Tetragonal HfGeSe4 from first principles

HfGeSe4 was derived from HfGeO4 (I41/a) by replacing O by Se.

Method
r2SCAN: meta-GGA DFT (our DFT code), gave the structure
PBEsol: plane-wave DFT (our DFT code), relaxed for itself
SevenNet-l3i5: machine-learned potential, relaxed for itself
HLE17: meta-GGA DFT (VASP), at the r2SCAN geometry

Computing times, on virtual CPUs of a shared AMD EPYC server
Method | k-points | One run
r2SCAN (our DFT code) | 8×8×8 | 2.5 min on 2 CPUs
PBEsol (our DFT code) | 8×8×8 | 72 s on 2 CPUs
r2SCAN (our DFT code, second run) | 8×8×8 | 82 s on 2 CPUs
HLE17 (VASP) | 8×8×8 | not given
HISS (our DFT code) | 8×8×8 | 3.3 min on 16 CPUs
SevenNet-l3i5 | n/a | under 1 s on 1 CPU
One run is the wall time to compute the 12-atom cell from scratch, at fixed geometry with those k-points, plus any analysis of its bands, orbitals and charges, which differs between methods.

HLE17 is the meta-GGA TPSS with its exchange raised by a quarter and its correlation halved, for band gaps. The density of states is a broadened average over interpolated bands, and can be 20% or more from the value at the Fermi level itself.

Structure
The crystal is tetragonal, I41/a (No. 88, origin choice 1), with a = 6.267 Å, c = 13.953 Å. Its sites are Se 16f (0.223, 0.187, 0.1614); Ge 4b (0, 0, 1/2); Hf 4a (0, 0, 0).

Stability
At 0 K, r2SCAN finds no imaginary vibration at the zone centre.

Properties
Property | r2SCAN | PBEsol | SevenNet-l3i5 | HLE17
Formation energy (eV/atom) | −0.697 | −0.631 | −0.647 | n/a
Volume per atom (Å³) | 22.83 | 22.27 | 23.61 | n/a
Bulk modulus (GPa) | n/a | 80 | 71 | n/a
Density of states within 0.4 eV of E_F (states/eV per atom) | 0.23 | 0.28 | n/a | 0.28
Shear modulus (GPa) | n/a | 27 | 22 | n/a
Debye temperature from elasticity (K) | n/a | 232 | 213 | n/a
Highest phonon at Γ (cm⁻¹) | 253 | 248 | 217 | n/a

It has no band gap in r2SCAN, and the states at the Fermi level are mainly Se p.